Relaxed structures: In3Al4P2As5

One point defect at a time was put into In3Al4P2As5: Al vacancy (site 1 of 4); P-on-As antisite (site 4 of 5). The perfect cell has 42 atoms. Its lattice was held, and the atoms relaxed.

In3Al4P2As5 (Cm), relaxed in r2SCAN:
{"group": "Cm", "cell": {"a": 17.872, "b": 4.102, "c": 10.037, "beta": 112.03}, "sites": [["Al", "2a", 0.2123, 0.5, 0.1382], ["Al", "2a", 0.285, 0, 0.8512], ["Al", "2a", 0.3596, 0.5, 0.5787], ["Al", "2a", 0.4977, 0.5, 0.0052], ["As", "2a", 0.0688, 0.5, 0.9802], ["As", "2a", 0.2242, 0.5, 0.3894], ["As", "2a", 0.2753, 0, 0.0897], ["As", "2a", 0.357, 0.5, 0.8238], ["As", "2a", 0.4262, 0, 0.5426], ["In", "2a", 0.0771, 0.5, 0.7234], ["In", "2a", 0.1434, 0, 0.4242], ["In", "2a", 0.4246, 0, 0.2794], ["P", "2a", 0.1504, 0, 0.6829], ["P", "2a", 0.4984, 0.5, 0.2412]]}

A neutral Al vacancy (site 1 of 4) in In3Al4P2As5 (Cm), 42-atom cell, spin-polarized, relaxed in r2SCAN:
41
Lattice="-3.7637 0 9.3049 8.9361 -6.1527 -0.001 8.9361 6.1527 -0.001" pbc="T T T"
As 7.702 -4.164 0.134
As 7.702 4.164 0.134
As 7.631 0 0.185
Al 3.262 -2.036 1.375
Al 12.218 0 1.399
Al 3.262 2.036 1.375
As 10.824 -2.053 1.638
As 1.865 0 1.624
As 10.824 2.053 1.638
In 6.561 -4.118 2.503
In 6.561 4.118 2.503
In 6.512 0 2.568
P 5.061 -2.059 2.929
P 14.017 0 2.946
P 5.061 2.059 2.929
Al 9.853 -2.062 3.922
Al 0.922 0 3.902
Al 9.853 2.062 3.922
As 8.507 -4.116 4.277
As 8.535 0 4.252
As 8.507 4.116 4.277
In 4.217 -2.059 5.342
In 4.217 2.059 5.342
In 13.227 0 5.399
As 11.578 -2.033 5.67
As 2.636 0 5.678
As 11.578 2.033 5.67
In 7.494 -4.175 6.74
In 7.584 0 6.704
In 7.494 4.175 6.74
P 6.112 -2.051 7.053
P 6.112 2.051 7.053
P 14.908 0 7.306
Al 10.867 -2.045 8.022
Al 1.893 0 8.022
Al 10.867 2.045 8.022
As 0.578 -2.05 8.456
As 9.531 0 8.475
As 0.578 2.05 8.456
Al 5.226 -2.075 9.249
Al 5.226 2.075 9.249

A neutral Al vacancy (site 1 of 4) in In3Al4P2As5 (Cm), 42-atom cell, spin-polarized, relaxed in PBEsol:
41
Lattice="-3.7511 0 9.2813 8.9093 -6.1436 0.0002 8.9093 6.1436 0.0002" pbc="T T T"
As 7.745 -4.246 0.114
As 7.745 4.246 0.114
As 7.613 0 0.184
Al 3.223 -1.997 1.381
Al 12.179 0 1.419
Al 3.223 1.997 1.381
As 1.729 0 1.497
As 10.789 -2.058 1.636
As 10.789 2.058 1.636
In 6.555 -4.113 2.47
In 6.555 4.113 2.47
In 6.491 0 2.557
P 5.048 -2.06 2.91
P 5.048 2.06 2.91
P 13.99 0 2.954
Al 0.935 0 3.842
Al 9.816 -2.068 3.915
Al 9.816 2.068 3.915
As 8.468 -4.124 4.28
As 8.504 0 4.252
As 8.468 4.124 4.28
In 4.221 -2.058 5.32
In 4.221 2.058 5.32
In 13.224 0 5.408
As 2.632 0 5.641
As 11.552 -2.024 5.66
As 11.552 2.024 5.66
In 7.46 -4.186 6.744
In 7.563 0 6.7
In 7.46 4.186 6.744
P 6.098 -2.052 7.037
P 6.098 2.052 7.037
P 14.823 0 7.401
Al 10.855 -2.038 8.02
Al 1.891 0 7.993
Al 10.855 2.038 8.02
As 0.58 -2.048 8.445
As 0.58 2.048 8.445
As 9.505 0 8.47
Al 5.198 -2.089 9.23
Al 5.198 2.089 9.23

A neutral P-on-As antisite (site 4 of 5) in In3Al4P2As5 (Cm), 42-atom cell, relaxed in r2SCAN:
42
Lattice="-3.7637 0 9.3049 8.9361 -6.1527 -0.001 8.9361 6.1527 -0.001" pbc="T T T"
As 7.644 -4.094 0.192
As 7.644 -0.008 0.192
As 7.632 4.102 0.171
Al 3.283 -2.051 1.392
Al 12.185 -0.049 1.387
Al 3.249 2.1 1.388
P 10.828 -2.051 1.638
As 1.894 0.012 1.639
As 10.83 2.039 1.638
In 6.504 -4.108 2.57
In 6.504 0.007 2.57
In 6.519 4.102 2.566
P 13.974 -0.011 2.941
P 5.038 2.062 2.942
P 5.05 -2.051 2.966
Al 9.878 -2.051 3.858
Al 0.923 0.001 3.919
Al 9.859 2.049 3.918
As 8.538 -4.094 4.237
As 8.538 -0.007 4.237
As 8.534 4.102 4.253
In 4.205 -2.051 5.381
In 13.144 -0.003 5.356
In 4.208 2.054 5.357
As 11.557 -2.051 5.658
As 2.627 0.004 5.689
As 11.563 2.046 5.688
In 7.583 -4.096 6.694
In 7.584 -0.006 6.694
In 7.572 4.102 6.705
P 6.118 -2.051 7.081
P -2.821 0.006 7.057
P 6.115 2.045 7.056
Al 10.831 -2.051 8.004
Al 1.902 0 8.031
Al 10.838 2.051 8.03
As 0.59 -2.051 8.477
As 9.522 -0.006 8.479
As 0.586 2.057 8.48
Al 5.278 -2.051 9.298
Al -3.7 0.002 9.255
Al 5.236 2.049 9.254

A neutral P-on-As antisite (site 4 of 5) in In3Al4P2As5 (Cm), 42-atom cell, relaxed in PBEsol:
42
Lattice="-3.7511 0 9.2813 8.9093 -6.1436 0.0002 8.9093 6.1436 0.0002" pbc="T T T"
As 7.622 -4.086 0.194
As 7.622 -0.009 0.194
As 7.609 4.096 0.172
Al 3.274 -2.048 1.396
Al 12.147 -0.051 1.391
Al 3.238 2.099 1.391
P 10.798 -2.048 1.634
As 1.891 0.013 1.633
As 10.8 2.035 1.634
In 6.48 -4.102 2.563
In 6.48 0.007 2.563
In 6.497 4.096 2.559
P 13.937 -0.011 2.94
P 5.028 2.059 2.94
P 5.041 -2.048 2.966
Al 9.845 -2.048 3.844
Al 0.916 0.001 3.906
Al 9.826 2.046 3.907
As 8.506 -4.088 4.229
As 8.506 -0.008 4.229
As 8.503 4.096 4.246
In 13.109 -0.004 5.345
In 4.2 2.051 5.344
In 4.196 -2.048 5.371
As 11.527 -2.048 5.639
As 2.624 0.005 5.671
As 11.533 2.043 5.671
In 7.56 -4.089 6.681
In 7.56 -0.006 6.681
In 7.548 4.096 6.693
P -2.809 0.006 7.034
P 6.1 2.041 7.034
P 6.103 -2.048 7.061
Al 10.798 -2.048 7.982
Al 1.896 0 8.01
Al 10.805 2.048 8.011
As 0.587 -2.048 8.456
As 9.493 -0.006 8.461
As 0.583 2.053 8.461
Al -3.686 0.002 9.23
Al 5.223 2.046 9.231
Al 5.267 -2.048 9.277
